Relaxed structures: Ti4Ru2NiAl9

In Ti4Ru2NiAl9, one Ti atom in 8 (site 4 of 4) was replaced by Mn or Hf. All runs used one cell of 32 atoms, in which the atoms and the lattice relaxed.

Ti4Ru2NiAl9 (P4mm), relaxed in r2SCAN+rVV10:
{"group": "P4mm", "cell": {"a": 3.891, "c": 15.498}, "sites": [["Al", "1a", 0, 0, 0.1245], ["Al", "2c", 0, 0.5, 0.2531], ["Al", "2c", 0, 0.5, 0.5046], ["Al", "2c", 0, 0.5, 0.7556], ["Al", "2c", 0, 0.5, 0.9866], ["Ni", "1a", 0, 0, 0.8678], ["Ru", "1b", 0.5, 0.5, 0.3731], ["Ru", "1b", 0.5, 0.5, 0.6411], ["Ti", "1a", 0, 0, 0.3825], ["Ti", "1a", 0, 0, 0.6257], ["Ti", "1b", 0.5, 0.5, 0.1126], ["Ti", "1b", 0.5, 0.5, 0.8729]]}

Mn substituting for Ti (site 4 of 4) in Ti4Ru2NiAl9 (P4mm), 1 in 8, spin-polarized, relaxed in r2SCAN:
{"group": "I4mm", "cell": {"a": 5.566, "c": 30.276}, "sites": [["Al", "2a", 0, 0, 0.436], ["Al", "2a", 0, 0, 0.9374], ["Al", "8c", 0.2465, 0.2465, 0.8713], ["Al", "8c", 0.248, 0.248, 0.7496], ["Al", "8c", 0.2492, 0.2492, 0.123], ["Al", "8c", 0.2499, 0.2499, 0.506], ["Mn", "2a", 0, 0, 0.8084], ["Ni", "2a", 0, 0, 0.0669], ["Ni", "2a", 0, 0, 0.567], ["Ru", "4b", 0, 0.5, 0.1802], ["Ru", "4b", 0, 0.5, 0.3156], ["Ti", "2a", 0, 0, 0.1881], ["Ti", "2a", 0, 0, 0.309], ["Ti", "2a", 0, 0, 0.6868], ["Ti", "4b", 0, 0.5, 0.0639], ["Ti", "4b", 0, 0.5, 0.4408]]}

Mn substituting for Ti (site 4 of 4) in Ti4Ru2NiAl9 (P4mm), 1 in 8, spin-polarized, relaxed in PBEsol:
{"group": "I4mm", "cell": {"a": 5.555, "c": 29.983}, "sites": [["Al", "2a", 0, 0, 0.4352], ["Al", "2a", 0, 0, 0.9373], ["Al", "8c", 0.2433, 0.2433, 0.87], ["Al", "8c", 0.2471, 0.2471, 0.7502], ["Al", "8c", 0.2493, 0.2493, 0.5062], ["Al", "8c", 0.2499, 0.2499, 0.6234], ["Mn", "2a", 0, 0, 0.8073], ["Ni", "2a", 0, 0, 0.0677], ["Ni", "2a", 0, 0, 0.567], ["Ru", "4b", 0, 0.5, 0.1812], ["Ru", "4b", 0, 0.5, 0.3144], ["Ti", "2a", 0, 0, 0.1886], ["Ti", "2a", 0, 0, 0.3089], ["Ti", "2a", 0, 0, 0.6878], ["Ti", "4b", 0, 0.5, 0.0642], ["Ti", "4b", 0, 0.5, 0.4408]]}

Mn substituting for Ti (site 4 of 4) in Ti4Ru2NiAl9 (P4mm), 1 in 8, spin-polarized, relaxed in r2SCAN+rVV10:
{"group": "I4mm", "cell": {"a": 5.556, "c": 30.208}, "sites": [["Al", "2a", 0, 0, 0.436], ["Al", "2a", 0, 0, 0.9374], ["Al", "8c", 0.2464, 0.2464, 0.8713], ["Al", "8c", 0.2479, 0.2479, 0.7495], ["Al", "8c", 0.2492, 0.2492, 0.123], ["Al", "8c", 0.2499, 0.2499, 0.506], ["Mn", "2a", 0, 0, 0.8084], ["Ni", "2a", 0, 0, 0.0669], ["Ni", "2a", 0, 0, 0.567], ["Ru", "4b", 0, 0.5, 0.1802], ["Ru", "4b", 0, 0.5, 0.3155], ["Ti", "2a", 0, 0, 0.1881], ["Ti", "2a", 0, 0, 0.309], ["Ti", "2a", 0, 0, 0.6868], ["Ti", "4b", 0, 0.5, 0.0639], ["Ti", "4b", 0, 0.5, 0.4408]]}

Mn substituting for Ti (site 4 of 4) in Ti4Ru2NiAl9 (P4mm), 1 in 8, spin-polarized, relaxed in HSE06:
{"group": "I4mm", "cell": {"a": 5.564, "c": 30.378}, "sites": [["Al", "2a", 0, 0, 0.4369], ["Al", "2a", 0, 0, 0.9376], ["Al", "8c", 0.2494, 0.2494, 0.7485], ["Al", "8c", 0.2495, 0.2495, 0.1232], ["Al", "8c", 0.2497, 0.2497, 0.8717], ["Al", "8c", 0.2499, 0.2499, 0.5063], ["Mn", "2a", 0, 0, 0.8084], ["Ni", "2a", 0, 0, 0.0664], ["Ni", "2a", 0, 0, 0.5667], ["Ru", "4b", 0, 0.5, 0.1799], ["Ru", "4b", 0, 0.5, 0.3168], ["Ti", "2a", 0, 0, 0.1873], ["Ti", "2a", 0, 0, 0.3087], ["Ti", "2a", 0, 0, 0.6863], ["Ti", "4b", 0, 0.5, 0.0641], ["Ti", "4b", 0, 0.5, 0.4406]]}

Hf substituting for Ti (site 4 of 4) in Ti4Ru2NiAl9 (P4mm), 1 in 8, relaxed in r2SCAN:
{"group": "I4mm", "cell": {"a": 5.535, "c": 31.168}, "sites": [["Al", "2a", 0, 0, 0.4393], ["Al", "2a", 0, 0, 0.9383], ["Al", "8c", 0.2459, 0.2459, 0.3751], ["Al", "8c", 0.2471, 0.2471, 0.2454], ["Al", "8c", 0.2495, 0.2495, 0.6218], ["Al", "8c", 0.2498, 0.2498, 0.0075], ["Hf", "2a", 0, 0, 0.8088], ["Ni", "2a", 0, 0, 0.0668], ["Ni", "2a", 0, 0, 0.5666], ["Ru", "4b", 0, 0.5, 0.1781], ["Ru", "4b", 0, 0.5, 0.3135], ["Ti", "2a", 0, 0, 0.1854], ["Ti", "2a", 0, 0, 0.3085], ["Ti", "2a", 0, 0, 0.6863], ["Ti", "4b", 0, 0.5, 0.0638], ["Ti", "4b", 0, 0.5, 0.445]]}

Hf substituting for Ti (site 4 of 4) in Ti4Ru2NiAl9 (P4mm), 1 in 8, relaxed in PBEsol:
{"group": "I4mm", "cell": {"a": 5.52, "c": 31.026}, "sites": [["Al", "2a", 0, 0, 0.4394], ["Al", "2a", 0, 0, 0.9383], ["Al", "8c", 0.246, 0.246, 0.3748], ["Al", "8c", 0.247, 0.247, 0.2453], ["Al", "8c", 0.2495, 0.2495, 0.6219], ["Al", "8c", 0.2498, 0.2498, 0.0078], ["Hf", "2a", 0, 0, 0.8086], ["Ni", "2a", 0, 0, 0.0668], ["Ni", "2a", 0, 0, 0.5666], ["Ru", "4b", 0, 0.5, 0.1782], ["Ru", "4b", 0, 0.5, 0.3132], ["Ti", "2a", 0, 0, 0.1854], ["Ti", "2a", 0, 0, 0.3084], ["Ti", "2a", 0, 0, 0.6863], ["Ti", "4b", 0, 0.5, 0.064], ["Ti", "4b", 0, 0.5, 0.4452]]}

Hf substituting for Ti (site 4 of 4) in Ti4Ru2NiAl9 (P4mm), 1 in 8, relaxed in r2SCAN+rVV10:
{"group": "I4mm", "cell": {"a": 5.524, "c": 31.117}, "sites": [["Al", "2a", 0, 0, 0.4394], ["Al", "2a", 0, 0, 0.9383], ["Al", "8c", 0.246, 0.246, 0.3751], ["Al", "8c", 0.2471, 0.2471, 0.2454], ["Al", "8c", 0.2495, 0.2495, 0.6218], ["Al", "8c", 0.2498, 0.2498, 0.0075], ["Hf", "2a", 0, 0, 0.8088], ["Ni", "2a", 0, 0, 0.0667], ["Ni", "2a", 0, 0, 0.5665], ["Ru", "4b", 0, 0.5, 0.1782], ["Ru", "4b", 0, 0.5, 0.3134], ["Ti", "2a", 0, 0, 0.1854], ["Ti", "2a", 0, 0, 0.3085], ["Ti", "2a", 0, 0, 0.6863], ["Ti", "4b", 0, 0.5, 0.0639], ["Ti", "4b", 0, 0.5, 0.445]]}

Hf substituting for Ti (site 4 of 4) in Ti4Ru2NiAl9 (P4mm), 1 in 8, relaxed in HSE06:
{"group": "I4mm", "cell": {"a": 5.534, "c": 31.102}, "sites": [["Al", "2a", 0, 0, 0.4396], ["Al", "2a", 0, 0, 0.9385], ["Al", "8c", 0.2449, 0.2449, 0.3747], ["Al", "8c", 0.247, 0.247, 0.2448], ["Al", "8c", 0.2494, 0.2494, 0.6218], ["Al", "8c", 0.2498, 0.2498, 0.0082], ["Hf", "2a", 0, 0, 0.8082], ["Ni", "2a", 0, 0, 0.0678], ["Ni", "2a", 0, 0, 0.5676], ["Ru", "4b", 0, 0.5, 0.1779], ["Ru", "4b", 0, 0.5, 0.3134], ["Ti", "2a", 0, 0, 0.1849], ["Ti", "2a", 0, 0, 0.3079], ["Ti", "2a", 0, 0, 0.6858], ["Ti", "4b", 0, 0.5, 0.0641], ["Ti", "4b", 0, 0.5, 0.4453]]}
